Relaxed structures: PbSnSSe

Biaxial strain was applied to PbSnSSe in the (001) plane. Positive strain is tensile. Indices refer to the conventional cell of the ordered crystal (Pm). The atoms and the rest of the lattice relaxed, so that the only stress is the imposed one.

PbSnSSe (Pm), relaxed in rev-vdW-DF2 (Quantum ESPRESSO):
{"group": "Pm", "cell": {"a": 4.38, "b": 4.193, "c": 11.726, "beta": 90.36}, "sites": [["Pb", "1b", 0.606, 0.5, 0.3896], ["Pb", "1b", 0.8822, 0.5, 0.8782], ["S", "1a", 0.4528, 0, 0.8486], ["S", "1b", 0.9804, 0.5, 0.6419], ["Se", "1a", 0.0584, 0, 0.353], ["Se", "1b", 0.5365, 0.5, 0.1379], ["Sn", "1a", 0.1114, 0, 0.1213], ["Sn", "1a", 0.3723, 0, 0.6296]]}

PbSnSSe (Pm), -1% biaxial strain in the (001) plane, relaxed in rev-vdW-DF2 (Quantum ESPRESSO):
{"group": "Pm", "cell": {"a": 4.336, "b": 4.151, "c": 11.771, "beta": 90.35}, "sites": [["Pb", "1b", 0.6039, 0.5, 0.3911], ["Pb", "1b", 0.8853, 0.5, 0.8788], ["S", "1a", 0.4483, 0, 0.8478], ["S", "1b", 0.9749, 0.5, 0.6419], ["Se", "1a", 0.0619, 0, 0.3519], ["Se", "1b", 0.5419, 0.5, 0.1383], ["Sn", "1a", 0.11, 0, 0.1209], ["Sn", "1a", 0.3739, 0, 0.6293]]}

PbSnSSe (Pm), -2% biaxial strain in the (001) plane, relaxed in rev-vdW-DF2 (Quantum ESPRESSO):
{"group": "Pm", "cell": {"a": 4.292, "b": 4.109, "c": 11.839, "beta": 90.37}, "sites": [["Pb", "1b", 0.6015, 0.5, 0.3926], ["Pb", "1b", 0.8896, 0.5, 0.8796], ["S", "1a", 0.4448, 0, 0.8469], ["S", "1b", 0.9689, 0.5, 0.6424], ["Se", "1a", 0.0648, 0, 0.35], ["Se", "1b", 0.547, 0.5, 0.1389], ["Sn", "1a", 0.1083, 0, 0.1201], ["Sn", "1a", 0.3751, 0, 0.6295]]}

PbSnSSe (Pm), -3% biaxial strain in the (001) plane, relaxed in rev-vdW-DF2 (Quantum ESPRESSO):
{"group": "Pm", "cell": {"a": 4.248, "b": 4.068, "c": 11.902, "beta": 90.31}, "sites": [["Pb", "1b", 0.5991, 0.5, 0.395], ["Pb", "1b", 0.8935, 0.5, 0.8808], ["S", "1a", 0.4419, 0, 0.8457], ["S", "1b", 0.9645, 0.5, 0.6429], ["Se", "1a", 0.0665, 0, 0.3478], ["Se", "1b", 0.5509, 0.5, 0.1393], ["Sn", "1a", 0.1062, 0, 0.119], ["Sn", "1a", 0.3775, 0, 0.6295]]}

PbSnSSe (Pm), -3% biaxial strain in the (001) plane, other dimensions held, relaxed in rev-vdW-DF2 (Quantum ESPRESSO):
{"group": "Pm", "cell": {"a": 4.248, "b": 4.068, "c": 11.726, "beta": 90.36}, "sites": [["Pb", "1b", 0.5949, 0.5, 0.3955], ["Pb", "1b", 0.8983, 0.5, 0.8817], ["S", "1a", 0.447, 0, 0.8471], ["S", "1b", 0.9696, 0.5, 0.6413], ["Se", "1a", 0.0612, 0, 0.3494], ["Se", "1b", 0.5453, 0.5, 0.1379], ["Sn", "1a", 0.1019, 0, 0.1183], ["Sn", "1a", 0.3817, 0, 0.6286]]}
